Relaxed structures: BaMoO4

Films of BaMoO4 with (001) faces were cut to different thicknesses. Each has the bulk's composition, and bare surfaces. Indices refer to the conventional cell of the ordered crystal (P21/m). The in-plane lattice was held at the bulk's, and all atoms relaxed.

BaMoO4 (P21/m), relaxed in PBEsol:
{"group": "P2_1/m", "cell": {"a": 4.648, "b": 5.844, "c": 7.519, "beta": 96.91}, "sites": [["Ba", "2e", 0.1722, 0.25, 0.3236], ["Mo", "2e", 0.4239, 0.25, 0.7891], ["O", "2e", 0.1993, 0.75, 0.2162], ["O", "2e", 0.348, 0.25, 0.0124], ["O", "4f", 0.3002, 0.0064, 0.6573]]}

The (001) surface of BaMoO4 (P21/m), 7.5 Å film, relaxed in HSE06:
12
Lattice="4.7652 0 0 0 5.9103 0 0 0 18.1159" pbc="T T F"
O 4.215 0.013 6.43
O 4.215 2.942 6.43
Ba 1.669 1.478 6.767
O 2.01 4.433 7.207
Mo 3.757 4.433 7.261
O 4.275 4.433 8.931
O 2.345 1.478 9.185
Mo 2.863 1.478 10.855
O 4.609 1.478 10.909
Ba 0.185 4.433 11.349
O 2.404 2.968 11.686
O 2.404 5.897 11.686

The (001) surface of BaMoO4 (P21/m), 7.5 Å film, relaxed in PBEsol:
12
Lattice="4.648 0 0 0 5.8441 0 0 0 18.1159" pbc="T T F"
O 3.996 0.038 6.441
O 3.996 2.884 6.441
Ba 1.559 1.461 6.778
O 1.8 4.383 7.262
Mo 3.566 4.383 7.3
O 4.093 4.383 8.982
O 2.364 1.461 9.134
Mo 2.891 1.461 10.816
O 0.008 1.461 10.854
Ba 0.249 4.383 11.338
O 2.461 2.96 11.675
O 2.461 5.806 11.675

The (001) surface of BaMoO4 (P21/m), 7.5 Å film, relaxed in r2SCAN:
12
Lattice="4.7425 0 0 0 5.8721 0 0 0 18.1159" pbc="T T F"
O 3.966 0.02 6.46
O 3.966 2.916 6.46
Ba 1.458 1.468 6.818
O 1.763 4.404 7.314
Mo 3.529 4.404 7.327
O 4.097 4.404 8.995
O 2.491 1.468 9.121
O 0.083 1.468 10.802
Mo 3.059 1.468 10.789
Ba 0.388 4.404 11.298
O 2.622 2.956 11.656
O 2.622 5.852 11.656

The (001) surface of BaMoO4 (P21/m), 14.9 Å film, relaxed in HSE06:
24
Lattice="4.7652 0 0 0 5.9103 0 0 0 25.5801" pbc="T T F"
O 4.267 0.006 6.418
O 4.267 2.949 6.418
Ba 1.718 1.478 6.664
O 2.057 4.433 7.191
Mo 3.804 4.433 7.263
O 4.305 4.433 8.94
O 2.553 1.478 9.019
O 0.107 1.478 10.682
Mo 3.134 1.478 10.66
Ba 0.429 4.433 11.378
O 2.665 0.05 11.602
O 2.665 2.905 11.602
O 0.117 3.006 13.978
O 0.117 5.86 13.978
Ba 2.352 1.478 14.202
O 2.675 4.433 14.898
Mo 4.412 4.433 14.92
O 3.242 1.478 16.64
O 0.228 4.433 16.561
Mo 3.743 1.478 18.317
O 0.724 1.478 18.389
Ba 1.063 4.433 18.916
O 3.28 2.961 19.162
O 3.28 5.904 19.162

The (001) surface of BaMoO4 (P21/m), 14.9 Å film, relaxed in PBEsol:
24
Lattice="4.648 0 0 0 5.8441 0 0 0 25.5801" pbc="T T F"
O 3.969 0.03 6.476
O 3.969 2.892 6.476
Ba 1.53 1.461 6.724
O 1.769 4.383 7.296
Mo 3.535 4.383 7.352
O 2.484 1.461 9.013
O 4.045 4.383 9.041
O 0.168 1.461 10.692
Mo 3.061 1.461 10.671
Ba 0.395 4.383 11.418
O 2.61 0.029 11.639
O 2.61 2.893 11.639
O 0.103 2.951 13.941
O 0.103 5.815 13.941
Ba 2.318 1.461 14.162
O 2.545 4.383 14.888
Mo 4.3 4.383 14.909
O 3.316 1.461 16.539
O 0.229 4.383 16.567
Mo 3.826 1.461 18.228
O 0.944 1.461 18.285
Ba 1.183 4.383 18.856
O 3.392 2.952 19.104
O 3.392 5.814 19.104

The (001) surface of BaMoO4 (P21/m), 14.9 Å film, relaxed in r2SCAN:
24
Lattice="4.7425 0 0 0 5.8721 0 0 0 25.5801" pbc="T T F"
O 3.827 0.012 6.52
O 3.827 2.924 6.52
Ba 1.307 1.468 6.819
O 1.62 4.404 7.38
Mo 3.387 4.404 7.402
O 2.494 1.468 9.038
O 3.942 4.404 9.077
O 0.126 1.468 10.663
Mo 3.112 1.468 10.68
Ba 0.423 4.404 11.383
O 2.659 0.045 11.653
O 2.659 2.892 11.653
O 0.11 2.981 13.927
O 0.11 5.828 13.927
Ba 2.345 1.468 14.197
O 2.642 4.404 14.917
Mo 4.398 4.404 14.9
O 3.569 1.468 16.503
O 0.274 4.404 16.542
O 1.148 1.468 18.2
Mo 4.124 1.468 18.178
Ba 1.461 4.404 18.761
O 3.684 2.948 19.06
O 3.684 5.86 19.06

The (001) surface of BaMoO4 (P21/m), 22.4 Å film, relaxed in HSE06:
36
Lattice="4.7652 0 0 0 5.9103 0 0 0 33.0442" pbc="T T F"
O 4.26 0.005 6.395
O 4.26 2.95 6.395
Ba 1.711 1.478 6.633
O 2.05 4.433 7.168
Mo 3.797 4.433 7.242
O 4.298 4.433 8.918
O 2.561 1.478 8.982
O 0.116 1.478 10.646
Mo 3.144 1.478 10.622
Ba 0.432 4.433 11.362
O 2.675 0.053 11.568
O 2.675 2.902 11.568
O 0.146 3.013 13.954
O 0.146 5.852 13.954
Ba 2.37 1.478 14.138
O 2.705 4.433 14.892
Mo 4.444 4.433 14.912
O 3.454 1.478 16.488
O 0.254 4.433 16.557
Mo 4.03 1.478 18.133
O 1.004 1.478 18.152
Ba 1.339 4.433 18.906
O 3.563 0.058 19.09
O 3.563 2.897 19.09
O 1.034 3.008 21.476
O 1.034 5.858 21.476
Ba 3.276 1.478 21.683
Mo 0.565 4.433 22.422
O 3.593 4.433 22.398
O 4.176 1.478 24.126
O 1.148 4.433 24.062
Mo 4.677 1.478 25.803
O 1.659 1.478 25.876
Ba 1.998 4.433 26.411
O 4.214 2.96 26.65
O 4.214 5.905 26.65

The (001) surface of BaMoO4 (P21/m), 22.4 Å film, relaxed in PBEsol:
36
Lattice="4.648 0 0 0 5.8441 0 0 0 33.0442" pbc="T T F"
O 4.04 0.03 6.464
O 4.04 2.892 6.464
Ba 1.602 1.461 6.696
O 1.839 4.383 7.277
Mo 3.604 4.383 7.339
O 2.534 1.461 8.991
O 4.11 4.383 9.03
Mo 3.103 1.461 10.65
O 0.211 1.461 10.683
Ba 0.424 4.383 11.427
O 2.647 0.03 11.618
O 2.647 2.892 11.618
O 0.125 2.956 13.95
O 0.125 5.81 13.95
Ba 2.334 1.461 14.115
O 2.561 4.383 14.888
Mo 4.317 4.383 14.927
O 3.397 1.461 16.448
O 0.22 4.383 16.596
Mo 3.948 1.461 18.117
O 1.056 1.461 18.156
Ba 1.283 4.383 18.929
O 3.492 0.034 19.094
O 3.492 2.888 19.094
O 0.97 2.952 21.426
O 0.97 5.814 21.426
Ba 3.193 1.461 21.617
Mo 0.514 4.383 22.394
O 3.407 4.383 22.361
O 4.155 1.461 24.015
O 1.083 4.383 24.054
Mo 0.013 1.461 25.705
O 1.778 1.461 25.767
Ba 2.016 4.383 26.348
O 4.225 2.952 26.581
O 4.225 5.814 26.581

The (001) surface of BaMoO4 (P21/m), 22.4 Å film, relaxed in r2SCAN:
36
Lattice="4.7425 0 0 0 5.8721 0 0 0 33.0442" pbc="T T F"
O 3.801 0.012 6.53
O 3.801 2.924 6.53
Ba 1.283 1.468 6.813
O 1.593 4.404 7.381
Mo 3.359 4.404 7.411
O 2.436 1.468 9.046
O 3.909 4.404 9.088
O 0.058 1.468 10.688
Mo 3.044 1.468 10.691
Ba 0.341 4.404 11.422
O 2.584 0.045 11.663
O 2.584 2.891 11.663
O 0.023 2.985 13.964
O 0.023 5.823 13.964
Ba 2.25 1.468 14.186
O 2.549 4.404 14.945
Mo 4.306 4.404 14.945
O 3.534 1.468 16.445
O 0.157 4.404 16.599
O 1.142 1.468 18.1
Mo 4.127 1.468 18.099
Ba 1.441 4.404 18.858
O 3.668 0.049 19.08
O 3.668 2.887 19.08
O 1.107 2.981 21.382
O 1.107 5.827 21.382
Ba 3.35 1.468 21.622
Mo 0.647 4.404 22.354
O 3.633 4.404 22.356
O 4.525 1.468 23.956
O 1.255 4.404 23.998
Mo 0.332 1.468 25.633
O 2.098 1.468 25.663
Ba 2.408 4.404 26.231
O 4.632 2.948 26.514
O 4.632 5.86 26.514
